Crystal record: Ho5Fe3Al2 (I213)

The starting structure is that of La5Ru3Al2 (I213), with La replaced by Ho, and Ru replaced by Fe.

Method
VASP relaxed the atoms and the lattice in PBE, with PBE PAW potentials (Al, Fe_pv, Ho_3), a 520 eV cutoff, Gaussian smearing of 0.1 eV and 4×4×4 k-points along the computed cell's own vectors. The spins are collinear and spin–orbit coupling is left out, so no moment has an orbital part. An atom's moment is the part within a sphere round it, so the atoms' moments needn't add up to the cell's. In a test, a search of spin orders like the one below ended with antiparallel spins for three in four known antiferromagnets, and with parallel ones for seven in eight ferromagnets.

Computing times, on virtual CPUs of a shared Intel Xeon server
Method | k-points | Work | Runs | Total CPU time
PBE (VASP) | 4×4×4 | 1 cell of 20 atoms, relaxed | 4 | 10 h
A total includes any relaxation, mostly from another method's geometry, and further runs for band edges, spin states, other properties or references, whose cells and meshes can differ.

The 4f electrons of Ho are frozen in the core, as in Ho³⁺, so no computed moment includes theirs. By Hund's rules the free ion has 10 μB, from spin and orbit together, and a crystal's field can lower that. The PBE formation energy is against the pure elements, each relaxed by the same method, and has no fitted corrections. In a test on known compounds, such values lay typically 0.05 eV per atom from measured enthalpies, and over 0.18 in one case of ten. It doesn't show whether the crystal is stable against other compounds.

Results
Net spin moment of the 20-atom cell, without the 4f electrons of Ho: PBE gives 0.00 μB
Formation energy: PBE gives −0.159 eV/atom
Volume: PBE gives 20.61 Å³ per atom

In PBE the state given has no atom with a moment of 0.1 μB or more, and no gap or one of under 0.1 eV. Its spins started with sizes of 3 μB on Fe. The crystal was first relaxed from a start with parallel spins, and two other patterns of signs were then tried at that geometry. The first state is the one given. The nearest other had antiparallel spins that cancel, and lay within 1 meV per atom of Fe of it, above or below. So small a difference leaves the true order open. The relaxation kept the symmetry of the atoms and their starting spins. Any distortions of under 0.02 Å were then averaged out.

Structure
The crystal is cubic (I213). Its 20-atom cell in fractional coordinates:
a, b, c = 8.121, 8.121, 8.121 Å; α, β, γ = 109.47°, 109.47°, 109.47°
Al 0.5 0 0.9124
Al 0.5876 0.5876 0.5876
Al 0.9124 0.5 0
Al 0 0.9124 0.5
Fe 0.25 0.1199 0.8699
Fe 0.75 0.3801 0.6301
Fe 0.8699 0.25 0.1199
Fe 0.1199 0.8699 0.25
Fe 0.6301 0.75 0.3801
Fe 0.3801 0.6301 0.75
Ho 0.25 0.6843 0.4343
Ho 0.75 0.8157 0.0657
Ho 0.4343 0.25 0.6843
Ho 0.6843 0.4343 0.25
Ho 0.0657 0.75 0.8157
Ho 0.8157 0.0657 0.75
Ho 0.2089 0.2089 0.2089
Ho 0.5 0 0.2911
Ho 0.2911 0.5 0
Ho 0 0.2911 0.5

Spin moments in μB, without the 4f electrons of Ho, in the same order of atoms:
PBE: 0.00 0.00 0.00 0.00 0.00 0.00 0.00 0.00 0.00 0.00 0.00 0.00 0.00 0.00 0.00 0.00 0.00 0.00 0.00 0.00